Monoclinic SrSnF4 from first principles

This crystal was modelled from PbSnF4 (P21; itself made from SnF2 by substitution) by replacing Pb by Sr.

How was it computed?
Structure relaxed by PBE in the program GPAW. Also run on that structure: the hybrid HSEsol (VASP) and mBJ (VASP).

Computing times, on virtual CPUs of a shared server
Method | k-points | One run
PBE (GPAW) | 5×5×3 | 3.6 min on 2 CPUs
mBJ (VASP) | 5×5×3 | not given
HSEsol (VASP) | 3×3×2 | not given
One run is the wall time to compute the 12-atom cell from scratch, at fixed geometry with those k-points, plus any analysis of its bands, orbitals and charges, which differs between methods.

The cell's proportions changed by 56% as it relaxed. The HSEsol k-mesh misses a band edge, which was reached by a step of 0.44 eV along the PBE bands.

What does the calculation predict?
Property | Method and value
Band gap (eV) | PBE gives 3.62, HSEsol gives 4.70, mBJ gives 4.71
Formation energy (eV/atom) | PBE gives −3.035
Volume per atom (Å³) | PBE gives 16.58
Harmonic-mean electron mass (m_e) | mBJ gives 1.095
Harmonic-mean hole mass (m_e) | mBJ gives 2.13

In PBE the gap is nearly direct; the valence edge is mainly F p and Sn s; the conduction edge is mainly Sn p and F p. Local-orbital PBEsol in the program CP2K has no result, as its relaxation didn't settle in 14 steps. Local-orbital PBEsol in the program SIESTA has no result, as its relaxation didn't settle in 14 steps.

Where are the atoms?
Monoclinic, P21 (No. 4), with a = 4.013 Å, b = 6.377 Å, c = 7.777 Å, β = 91.2°
F 2a (0.566, 0.374, 0.207), 2a (0.018, 0.640, 0.325), 2a (0.048, 0.069, 0.061), 2a (0.409, 0.486, 0.589)
Sn 2a (0.369, 0.204, 0.865)
Sr 2a (0.093, 0.227, 0.361)

Sr has 8 F at 2.45 to 2.71 Å; Sn has 3 F at 2.16 to 2.19 Å.